Crystal record: ErVO4 (I41/amd)

The starting structure is Materials Project mp-18960.

VASP relaxed the atoms and the lattice in PBE+U, with PBE PAW potentials (O, V_pv, Er_3), a 520 eV cutoff, Gaussian smearing of 0.05 eV, U = 3.25 eV on V d and 5×5×5 k-points along the computed cell's own vectors. r2SCAN was run once at that geometry, with no U, from the same starting spins. The spins are collinear and spin–orbit coupling is left out, so no moment has an orbital part. An atom's moment is the part within a sphere round it, so the atoms' moments needn't add up to the cell's.

Computing times, on virtual CPUs of a shared Intel Xeon server
Method | k-points | Work | Runs | Total CPU time
PBE+U (VASP) | 5×5×5 | 1 cell of 12 atoms, relaxed | 4 | 1.8 h
r2SCAN (VASP) | 5×5×5 | 1 cell of 12 atoms, fixed geometry | 1 | 16 min
A total includes any relaxation, mostly from another method's geometry, and further runs for band edges, spin states, other properties or references, whose cells and meshes can differ.

The 4f electrons of Er are frozen in the core, as in Er³⁺, so no computed moment includes theirs. By Hund's rules the free ion has 9 μB, from spin and orbit together, and a crystal's field can lower that. The PBE+U formation energy is against the pure elements, each relaxed by the same method but with no U on V. It includes the fitted corrections of Wang et al. (2021) that the Materials Project uses: −0.687 eV for each O and −1.700 eV for each V. In a test on known compounds, such values lay typically 0.05 eV per atom from measured enthalpies, and over 0.18 in one case of ten. It doesn't show whether the crystal is stable against other compounds.

Property | Method and value
Net spin moment of the 12-atom cell, without the 4f electrons of Er | PBE+U gives 0.00 μB, r2SCAN gives 0.01 μB
Formation energy | PBE+U gives −3.217 eV/atom
Volume | PBE+U gives 13.46 Å³ per atom

In PBE+U the state given has no atom with a moment of 0.1 μB or more, and a gap at the computed k-points. Its spins started with sizes of 3 μB on V. The crystal was first relaxed from a start with parallel spins, and two other patterns of signs were then tried at that geometry. Both ended with much the same moments as the first. An order that wasn't tried may lie lower. The relaxation kept the symmetry of the atoms and their starting spins. Any distortions of under 0.02 Å were then averaged out.

The crystal is tetragonal (I41/amd). Its 12-atom cell in extended XYZ format, in Å:
12
Lattice="-3.5755 3.5755 3.1597 3.5755 -3.5755 3.1597 3.5755 3.5755 -3.1597" pbc="T T T"
O 3.575 2.245 2.04
O 1.33 3.575 0.46
O 2.245 0 3.62
O 3.575 -2.245 2.04
O 5.821 0 1.12
O 3.575 1.33 -0.46
O 0 2.245 2.7
O 1.33 0 1.12
V 0 3.575 1.58
V 0 0 0
Er 0 0 3.16
Er 3.575 0 1.58

Spin moments in μB, without the 4f electrons of Er, in the same order of atoms:
PBE+U: 0.00 0.00 0.00 0.00 0.00 0.00 0.00 0.00 0.00 0.00 0.00 0.00
r2SCAN: 0.00 0.00 0.00 0.00 0.00 0.00 0.00 0.00 0.00 0.00 0.00 0.00

The measured lattice constant a is 7.096 Å (quoted by Zeng et al., 2026; the middle of 5 reports), while PBE+U gives 7.151 Å. The measured lattice constant c is 6.2729 Å (quoted by Errandonea et al., 2018; the middle of 5 reports), while PBE+U gives 6.319 Å.